Relaxed structures: WSeTe

One point defect at a time was put into a sheet of WSeTe: Se vacancy; W vacancy. The perfect cell has 36 atoms. Its lattice was held, and the atoms relaxed.

A neutral Se vacancy in a sheet of WSeTe, 36-atom cell, relaxed in PBEsol:
35
Lattice="10.1439 5.8566 0 -10.1439 5.8566 0 0 0 16.5066" pbc="T T F"
Te 0 1.952 6.324
Te -8.441 4.901 6.523
Te -5.07 4.88 6.537
Te -1.667 4.88 6.523
Te 1.667 4.88 6.523
Te 5.07 4.88 6.537
Te 8.441 4.901 6.523
Te -6.775 7.788 6.523
Te -3.381 7.809 6.544
Te 0 7.81 6.537
Te 3.381 7.809 6.544
Te 6.775 7.788 6.523
W -1.561 1.051 8.314
W 1.561 1.051 8.314
W 0 3.755 8.314
W -6.757 3.911 8.406
W -3.355 3.889 8.38
W 3.355 3.889 8.38
W 6.757 3.911 8.406
W -5.075 6.824 8.406
W -1.682 6.834 8.406
W 1.682 6.834 8.406
W 5.075 6.824 8.406
W 0 9.792 8.38
Se -3.277 1.938 9.972
Se 3.277 1.938 9.972
Se -1.627 4.797 9.972
Se 1.627 4.797 9.972
Se -5.047 4.866 10.018
Se 5.047 4.866 10.018
Se -8.493 4.978 9.972
Se 8.493 4.978 9.972
Se -3.381 7.809 10.029
Se 0 7.838 10.018
Se 3.381 7.809 10.029

A neutral W vacancy in a sheet of WSeTe, 36-atom cell, spin-polarized, relaxed in PBEsol:
35
Lattice="10.1439 5.8566 0 -10.1439 5.8566 0 0 0 16.5066" pbc="T T F"
Te -3.385 1.967 6.473
Te 1.691 4.843 6.543
Te -5.105 4.899 6.543
Te -1.705 4.876 6.473
Te 5.086 4.876 6.473
Te 8.486 4.899 6.543
Te -3.378 7.823 6.473
Te 0.011 7.798 6.473
Te 3.37 7.798 6.473
Te 0.038 1.93 6.581
Te 3.343 1.93 6.581
Te -8.453 4.925 6.581
W -1.767 1.02 8.406
W -3.387 3.908 8.368
W -0.076 3.949 8.406
W 3.458 3.949 8.406
W 6.768 3.908 8.368
W -1.691 6.833 8.358
W 1.691 6.826 8.368
W 5.072 6.833 8.358
W -4.996 6.877 8.406
W 0 9.673 8.406
W 3.381 9.673 8.406
Se -0.028 1.968 9.914
Se 3.409 1.968 9.914
Se 1.691 10.705 9.914
Se -5.094 4.893 9.988
Se -1.745 4.916 10.014
Se 1.691 4.855 9.988
Se 5.126 4.916 10.014
Se 8.476 4.893 9.988
Se -0.003 7.744 10.014
Se 3.385 7.744 10.014
Se -3.324 7.838 10.014
Se 6.705 7.838 10.014
